Computed properties of Ga3AlP2SbAs (P1)

Ga3AlP2SbAs was derived from Ga3AlP2Sb2 (Pm; itself made from GaP by substitution) by replacing 50% of the Sb by As in an ordered pattern.

Method
We optimised the atoms and lattice with plane-wave HSE06 in VASP. For comparison we relaxed it with r2SCAN (VASP).

Computing times, on virtual CPUs of a shared Intel Xeon server
Method | k-points | One run
HSE06 (VASP) | 2×2×2 | not given
r2SCAN (VASP) | 4×4×4 | not given
OFR2 (VASP) | 4×4×4 | not given
rSCAN (GPAW) | 4×4×4 | 35 min on 8 CPUs
M11 (VASP) | 2×2×2 | not given
One run is the wall time to compute the 16-atom cell from scratch, at fixed geometry with those k-points, plus any analysis of its bands, orbitals and charges, which differs between methods. Semilocal runs correct the energies, forces and stresses of HSE06 (VASP) for a coarse k-mesh, and a single run's time leaves them out.

Spin-orbit coupling is left out of the properties listed below, though the crystal holds Sb. The formation energy's elemental references include orthorhombic P. The HSE06 k-mesh is coarse, which can put its gap about 0.05 eV off.

Structure
The crystal is triclinic (P1). Its primitive cell in POSCAR format:
Ga3AlP2SbAs
1.0
-6.5908 4.0126 -0.0043
6.5845 4.0023 0.0052
-0.0018 -4.0082 -6.9523
Al P Ga Sb As
2 4 6 2 2
Direct
0.911 0.9168 0.3262
0.395 0.415 0.3137
0.1538 0.0255 0.1768
0.6421 0.5279 0.1743
0.7284 0.0995 0.3238
0.2178 0.603 0.3266
0.845 0.3217 0.648
0.3202 0.8161 0.6526
0.9472 0.9234 0.8527
0.419 0.4141 0.848
0.3349 0.8411 0.1746
0.8297 0.3502 0.1834
0.6457 0.5151 0.66
0.7351 0.1042 0.8389
0.1459 0.0179 0.6632
0.2332 0.6046 0.8371

Properties
Band gap (eV): HSE06 gives 1.04, r2SCAN gives 0.63
Formation energy (eV/atom): HSE06 gives −0.425, r2SCAN gives −0.421
Volume per atom (Å³): HSE06 gives 22.94, r2SCAN gives 22.88

In HSE06 the gap is direct in this ordered cell; the valence edge is mainly Sb p and As p. M11 typically makes a semiconductor's gap 4.2 eV too wide. The hybrid M11 in the program VASP disagrees on the band gap, giving 5.06 eV. PBEsol in the program VASP disagrees on the band gap, giving 0.25 eV.

Stability
At 0 K, the machine-learned potential PET-OMat-S finds no imaginary vibration at the zone centre. Its HSE06 energy of mixing from Ga3AlP2Sb2 and Ga3AlP2As2 in the Pm structure is +12 meV/atom.